Crystal record: BaFe6Ni3As5 (P63/mmc)

The starting structure is that of BaNi9As5 (P63/mmc), with the Ni on one of its sites replaced by Fe.

VASP relaxed the atoms and the lattice in PBE, with PBE PAW potentials (Fe_pv, Ni_pv, As, Ba_sv_GW), a 520 eV cutoff, Gaussian smearing of 0.1 eV and 5×5×3 k-points along the computed cell's own vectors. The spins are collinear and spin–orbit coupling is left out, so no moment has an orbital part. An atom's moment is the part within a sphere round it, so the atoms' moments needn't add up to the cell's. In a test, such moments on V to Ni lay typically 0.2 to 0.4 μB from measured ordered moments. In a test, a search of spin orders like the one below ended with antiparallel spins for three in four known antiferromagnets, and with parallel ones for seven in eight ferromagnets.

Computing times, on virtual CPUs of a shared server
Method | k-points | Work | Runs | Total CPU time
PBE (VASP) | 5×5×3 | 1 cell of 30 atoms, relaxed | 8 | 11 h
A total includes any relaxation, mostly from another method's geometry, and further runs for band edges, spin states, other properties or references, whose cells and meshes can differ.

The PBE formation energy is against the pure elements, each relaxed by the same method, and has no fitted corrections. In a test on known compounds, such values lay typically 0.05 eV per atom from measured enthalpies, and over 0.18 in one case of ten. It doesn't show whether the crystal is stable against other compounds.

Net spin moment of the 30-atom cell: PBE gives 0.00 μB
Formation energy: PBE gives −0.298 eV/atom
Volume: PBE gives 15.22 Å³ per atom

In PBE the state given has antiparallel spins that cancel, and no gap or one of under 0.1 eV. Its spins started with sizes of 3 μB on Fe. The crystal was first relaxed from a start with parallel spins, and two other patterns of signs were then tried at that geometry. The lower lay 17 meV per atom of Fe below the first state, so it was relaxed in its turn and is the one given. The first had parallel spins, with a net moment of 24.92 μB for this cell. An order that wasn't tried may lie lower. The relaxation kept the symmetry of the atoms and their starting spins. Any distortions of under 0.02 Å were then averaged out.

The crystal is hexagonal (P63/mmc). Its 30-atom cell in POSCAR format:
BaFe6Ni3As5
1.0
6.9752 0 0
-3.4876 6.0407 0
0 0 10.8387
Fe Ni As Ba
12 6 10 2
Direct
0.4622 0.9245 0.6072
0.5378 0.4622 0.1072
0.9245 0.4622 0.1072
0.0755 0.5378 0.6072
0.4622 0.5378 0.6072
0.5378 0.4622 0.3928
0.9245 0.4622 0.3928
0.5378 0.0755 0.1072
0.5378 0.0755 0.3928
0.4622 0.9245 0.8928
0.4622 0.5378 0.8928
0.0755 0.5378 0.8928
0.7919 0.5839 0.75
0.2081 0.7919 0.25
0.5839 0.7919 0.25
0.4161 0.2081 0.75
0.7919 0.2081 0.75
0.2081 0.4161 0.25
0.1674 0.3349 0.75
0.8326 0.1674 0.25
0.3349 0.1674 0.25
0.6651 0.8326 0.75
0.1674 0.8326 0.75
0.8326 0.6651 0.25
0.6667 0.3333 0.565
0.3333 0.6667 0.065
0.3333 0.6667 0.435
0.6667 0.3333 0.935
0 0 0.5
0 0 0

Spin moments in μB, in the same order of atoms:
PBE: 2.05 −2.05 −2.05 2.05 2.05 2.05 2.05 −2.05 2.05 −2.05 −2.05 −2.05 0.00 0.00 0.00 0.00 0.00 0.00 0.00 0.00 0.00 0.00 0.00 0.00 −0.05 0.05 −0.05 0.05 −0.02 0.02